Computed properties of Ag6AsPO8 (P23)

Ag6AsPO8 was built from Ag3PO4 (P-43n) by replacing 50% of the P by As in an ordered pattern.

The geometry is from PBEsol (VASP, 520 eV cutoff) under symmetry constraints. Values from the machine-learned potential SevenNet-l3i5 follow a separate relaxation.

Computing times, on virtual CPUs of a shared server
Method | k-points | One run
PBEsol (VASP) | 6×6×6 | 2.5 min on 2 CPUs
SevenNet-l3i5 | n/a | 1 s on 1 CPU
One run is the wall time to compute the 16-atom cell from scratch, at fixed geometry with those k-points, plus any analysis of its bands, orbitals and charges, which differs between methods.

The density of states is a broadened average over interpolated bands, and can be 20% or more from the value at the Fermi level itself. The orbitals' densities at the program's own Fermi level add up to more than the PBEsol density of states. Two such values in three are over 10% too low, and some by half. The formation energy's elemental references include orthorhombic P.

data_Ag6AsPO8
_symmetry_space_group_name_H-M 'P23'
_symmetry_Int_Tables_number 195
_cell_length_a 6.035
_cell_length_b 6.035
_cell_length_c 6.035
_cell_angle_alpha 90
_cell_angle_beta 90
_cell_angle_gamma 90
loop_
_atom_site_label
_atom_site_fract_x
_atom_site_fract_y
_atom_site_fract_z
O1 0.1497 0.1497 0.8503
O2 0.3348 0.3348 0.3348
As1 0.5 0.5 0.5
P1 0 0 0
Ag1 0 0.5 0.246

Property | PBEsol | SevenNet-l3i5
Formation energy (eV/atom) | −0.851 | −0.848
Volume per atom (Å³) | 13.74 | 14.76
Density of states within 0.4 eV of E_F (states/eV per atom) | 0.08 | n/a

It has no band gap in PBEsol.

At 0 K, SevenNet-l3i5 finds a vibration that is very soft or unstable. Its PBEsol energy of mixing from Ag3PO4 and Ag3AsO4 in the P-43n structure is +3 meV/atom.